Relaxed structures: Co4SnSb12

In Co4SnSb12, one Co atom in 8 was replaced by Fe, Zn or Rh. All runs used one cell of 34 atoms, in which the atoms and the lattice relaxed.

Co4SnSb12 (Im-3), relaxed in r2SCAN (our DFT code):
{"group": "Im-3", "cell": {"a": 9.138}, "sites": [["Co", "8c", 0.25, 0.25, 0.25], ["Sb", "24g", 0, 0.1585, 0.3324], ["Sn", "2a", 0, 0, 0]]}

Co4SnSb12 (Im-3), relaxed in PBEsol (our DFT code):
{"group": "Im-3", "cell": {"a": 9.06}, "sites": [["Co", "8c", 0.25, 0.25, 0.25], ["Sb", "24g", 0, 0.1599, 0.3318], ["Sn", "2a", 0, 0, 0]]}

Co4SnSb12 (Im-3), relaxed in r2SCAN+rVV10 (our DFT code):
{"group": "Im-3", "cell": {"a": 9.1}, "sites": [["Co", "8c", 0.25, 0.25, 0.25], ["Sb", "24g", 0, 0.1586, 0.3325], ["Sn", "2a", 0, 0, 0]]}

Co4SnSb12 (Im-3), relaxed in HSE06 (our DFT code):
{"group": "Im-3", "cell": {"a": 9.084}, "sites": [["Co", "8c", 0.25, 0.25, 0.25], ["Sb", "24g", 0, 0.1577, 0.3332], ["Sn", "2a", 0, 0, 0]]}

Co4SnSb12 (Im-3), relaxed in optB88-vdW (CP2K):
{"group": "Im-3", "cell": {"a": 9.337}, "sites": [["Co", "8c", 0.25, 0.25, 0.25], ["Sb", "24g", 0, 0.1588, 0.3325], ["Sn", "2a", 0, 0, 0]]}

Fe substituting for Co in Co4SnSb12 (Im-3), 1 in 8, relaxed in r2SCAN (our DFT code) (doubtful: the cells may differ in a second way, such as a distortion that only some of them made, so their differences needn't come from the stated change):
{"group": "R-3", "cell": {"a": 12.998, "c": 15.69}, "sites": [["Co", "3b", 0, 0, 0.5], ["Co", "9d", 0, 0.5, 0.5], ["Co", "9e", 0, 0.5, 0], ["Fe", "3a", 0, 0, 0], ["Sb", "18f", 0.0037, 0.8368, 0.5869], ["Sb", "18f", 0.006, 0.8291, 0.0808], ["Sb", "18f", 0.0545, 0.2668, 0.6943], ["Sb", "18f", 0.0558, 0.449, 0.8567], ["Sn", "6c", 0, 0, 0.2115]]}

Fe substituting for Co in Co4SnSb12 (Im-3), 1 in 8, relaxed in PBEsol (our DFT code):
{"group": "R-3", "cell": {"a": 12.819, "c": 15.667}, "sites": [["Co", "3b", 0, 0, 0.5], ["Co", "9d", 0, 0.5, 0.5], ["Co", "9e", 0, 0.5, 0], ["Fe", "3a", 0, 0, 0], ["Sb", "18f", 0.0038, 0.8359, 0.0852], ["Sb", "18f", 0.0038, 0.8359, 0.586], ["Sb", "18f", 0.0571, 0.2744, 0.6927], ["Sb", "18f", 0.0574, 0.2744, 0.1925], ["Sn", "6c", 0, 0, 0.2467]]}

Fe substituting for Co in Co4SnSb12 (Im-3), 1 in 8, relaxed in r2SCAN+rVV10 (our DFT code) (doubtful: the cells may differ in a second way, such as a distortion that only some of them made, so their differences needn't come from the stated change):
{"group": "R-3", "cell": {"a": 12.932, "c": 15.634}, "sites": [["Co", "3b", 0, 0, 0.5], ["Co", "9d", 0, 0.5, 0.5], ["Co", "9e", 0, 0.5, 0], ["Fe", "3a", 0, 0, 0], ["Sb", "18f", 0.0037, 0.8367, 0.5869], ["Sb", "18f", 0.0059, 0.8301, 0.0814], ["Sb", "18f", 0.0549, 0.2677, 0.694], ["Sb", "18f", 0.056, 0.449, 0.8569], ["Sn", "6c", 0, 0, 0.2167]]}

Fe substituting for Co in Co4SnSb12 (Im-3), 1 in 8, relaxed in HSE06 (our DFT code):
{"group": "R-3", "cell": {"a": 12.864, "c": 15.684}, "sites": [["Co", "3b", 0, 0, 0.5], ["Co", "9d", 0, 0.5, 0.5], ["Co", "9e", 0, 0.5, 0], ["Fe", "3a", 0, 0, 0], ["Sb", "18f", 0.0053, 0.8364, 0.5866], ["Sb", "18f", 0.0057, 0.8347, 0.0849], ["Sb", "18f", 0.0575, 0.4501, 0.8575], ["Sb", "18f", 0.0579, 0.2738, 0.6918], ["Sn", "6c", 0, 0, 0.2393]]}

Fe substituting for Co in Co4SnSb12 (Im-3), 1 in 8, relaxed in optB88-vdW (CP2K):
{"group": "R-3", "cell": {"a": 13.209, "c": 16.155}, "sites": [["Co", "3b", 0, 0, 0.5], ["Co", "9d", 0, 0.5, 0.5], ["Co", "9e", 0, 0.5, 0], ["Fe", "3a", 0, 0, 0], ["Sb", "18f", 0.0047, 0.8363, 0.0854], ["Sb", "18f", 0.0048, 0.8361, 0.5862], ["Sb", "18f", 0.0577, 0.2744, 0.6921], ["Sb", "18f", 0.0582, 0.2748, 0.1918], ["Sn", "6c", 0, 0, 0.2463]]}

Zn substituting for Co in Co4SnSb12 (Im-3), 1 in 8, relaxed in r2SCAN (our DFT code):
{"group": "R-3", "cell": {"a": 13.115, "c": 15.765}, "sites": [["Co", "3b", 0, 0, 0.5], ["Co", "9d", 0, 0.5, 0.5], ["Co", "9e", 0, 0.5, 0], ["Sb", "18f", 0.0028, 0.8371, 0.5877], ["Sb", "18f", 0.0083, 0.8216, 0.0869], ["Sb", "18f", 0.0516, 0.4463, 0.8565], ["Sb", "18f", 0.0536, 0.264, 0.6947], ["Sn", "6c", 0, 0, 0.212], ["Zn", "3a", 0, 0, 0]]}

Zn substituting for Co in Co4SnSb12 (Im-3), 1 in 8, relaxed in PBEsol (our DFT code):
{"group": "R-3", "cell": {"a": 12.971, "c": 15.648}, "sites": [["Co", "3b", 0, 0, 0.5], ["Co", "9d", 0, 0.5, 0.5], ["Co", "9e", 0, 0.5, 0], ["Sb", "18f", 0.0017, 0.8368, 0.5873], ["Sb", "18f", 0.0068, 0.8234, 0.0872], ["Sb", "18f", 0.0538, 0.266, 0.6944], ["Sb", "18f", 0.0539, 0.4463, 0.858], ["Sn", "6c", 0, 0, 0.2288], ["Zn", "3a", 0, 0, 0]]}

Zn substituting for Co in Co4SnSb12 (Im-3), 1 in 8, relaxed in r2SCAN+rVV10 (our DFT code):
{"group": "R-3", "cell": {"a": 13.052, "c": 15.69}, "sites": [["Co", "3b", 0, 0, 0.5], ["Co", "9d", 0, 0.5, 0.5], ["Co", "9e", 0, 0.5, 0], ["Sb", "18f", 0.0027, 0.837, 0.5876], ["Sb", "18f", 0.0082, 0.8221, 0.0869], ["Sb", "18f", 0.0519, 0.4462, 0.8566], ["Sb", "18f", 0.0537, 0.2642, 0.6945], ["Sn", "6c", 0, 0, 0.2159], ["Zn", "3a", 0, 0, 0]]}

Zn substituting for Co in Co4SnSb12 (Im-3), 1 in 8, relaxed in HSE06 (our DFT code):
{"group": "R-3", "cell": {"a": 13.044, "c": 15.661}, "sites": [["Co", "3b", 0, 0, 0.5], ["Co", "9d", 0, 0.5, 0.5], ["Co", "9e", 0, 0.5, 0], ["Sb", "18f", 0.0036, 0.8372, 0.5879], ["Sb", "18f", 0.0095, 0.8212, 0.0869], ["Sb", "18f", 0.0512, 0.4463, 0.8559], ["Sb", "18f", 0.0539, 0.2637, 0.6945], ["Sn", "6c", 0, 0, 0.2143], ["Zn", "3a", 0, 0, 0]]}

Zn substituting for Co in Co4SnSb12 (Im-3), 1 in 8, relaxed in optB88-vdW (CP2K):
{"group": "R-3", "cell": {"a": 13.381, "c": 16.146}, "sites": [["Co", "3b", 0, 0, 0.5], ["Co", "9d", 0, 0.5, 0.5], ["Co", "9e", 0, 0.5, 0], ["Sb", "18f", 0.0028, 0.8372, 0.5877], ["Sb", "18f", 0.0071, 0.8228, 0.0873], ["Sb", "18f", 0.0528, 0.4468, 0.8571], ["Sb", "18f", 0.0543, 0.2661, 0.6941], ["Sn", "6c", 0, 0, 0.2229], ["Zn", "3a", 0, 0, 0]]}

Rh substituting for Co in Co4SnSb12 (Im-3), 1 in 8, relaxed in r2SCAN (our DFT code):
{"group": "R-3", "cell": {"a": 12.986, "c": 15.835}, "sites": [["Co", "3b", 0, 0, 0.5], ["Co", "9d", 0, 0.5, 0.5], ["Co", "9e", 0, 0.5, 0], ["Rh", "3a", 0, 0, 0], ["Sb", "18f", 0.0042, 0.8366, 0.5866], ["Sb", "18f", 0.0067, 0.8307, 0.0869], ["Sb", "18f", 0.0567, 0.271, 0.6927], ["Sb", "18f", 0.0576, 0.4496, 0.8585], ["Sn", "6c", 0, 0, 0.2392]]}

Rh substituting for Co in Co4SnSb12 (Im-3), 1 in 8, relaxed in PBEsol (our DFT code):
{"group": "R-3", "cell": {"a": 12.877, "c": 15.696}, "sites": [["Co", "3b", 0, 0, 0.5], ["Co", "9d", 0, 0.5, 0.5], ["Co", "9e", 0, 0.5, 0], ["Rh", "3a", 0, 0, 0], ["Sb", "18f", 0.0032, 0.8364, 0.5864], ["Sb", "18f", 0.0056, 0.8304, 0.087], ["Sb", "18f", 0.0561, 0.2718, 0.6933], ["Sb", "18f", 0.0577, 0.2753, 0.1926], ["Sn", "6c", 0, 0, 0.2429]]}

Rh substituting for Co in Co4SnSb12 (Im-3), 1 in 8, relaxed in r2SCAN+rVV10 (our DFT code):
{"group": "R-3", "cell": {"a": 12.931, "c": 15.765}, "sites": [["Co", "3b", 0, 0, 0.5], ["Co", "9d", 0, 0.5, 0.5], ["Co", "9e", 0, 0.5, 0], ["Rh", "3a", 0, 0, 0], ["Sb", "18f", 0.0042, 0.8364, 0.5865], ["Sb", "18f", 0.0066, 0.8306, 0.087], ["Sb", "18f", 0.0567, 0.2713, 0.6927], ["Sb", "18f", 0.0577, 0.4496, 0.8585], ["Sn", "6c", 0, 0, 0.2407]]}

Rh substituting for Co in Co4SnSb12 (Im-3), 1 in 8, relaxed in HSE06 (our DFT code):
{"group": "R-3", "cell": {"a": 12.905, "c": 15.741}, "sites": [["Co", "3b", 0, 0, 0.5], ["Co", "9d", 0, 0.5, 0.5], ["Co", "9e", 0, 0.5, 0], ["Rh", "3a", 0, 0, 0], ["Sb", "18f", 0.0053, 0.8363, 0.5865], ["Sb", "18f", 0.0072, 0.8314, 0.087], ["Sb", "18f", 0.0575, 0.2721, 0.6921], ["Sb", "18f", 0.0583, 0.4504, 0.8583], ["Sn", "6c", 0, 0, 0.245]]}

Rh substituting for Co in Co4SnSb12 (Im-3), 1 in 8, relaxed in optB88-vdW (CP2K):
{"group": "R-3", "cell": {"a": 13.266, "c": 16.194}, "sites": [["Co", "3b", 0, 0, 0.5], ["Co", "9d", 0, 0.5, 0.5], ["Co", "9e", 0, 0.5, 0], ["Rh", "3a", 0, 0, 0], ["Sb", "18f", 0.0043, 0.8367, 0.5867], ["Sb", "18f", 0.0062, 0.831, 0.0872], ["Sb", "18f", 0.0568, 0.2723, 0.6926], ["Sb", "18f", 0.0578, 0.4497, 0.8586], ["Sn", "6c", 0, 0, 0.2426]]}
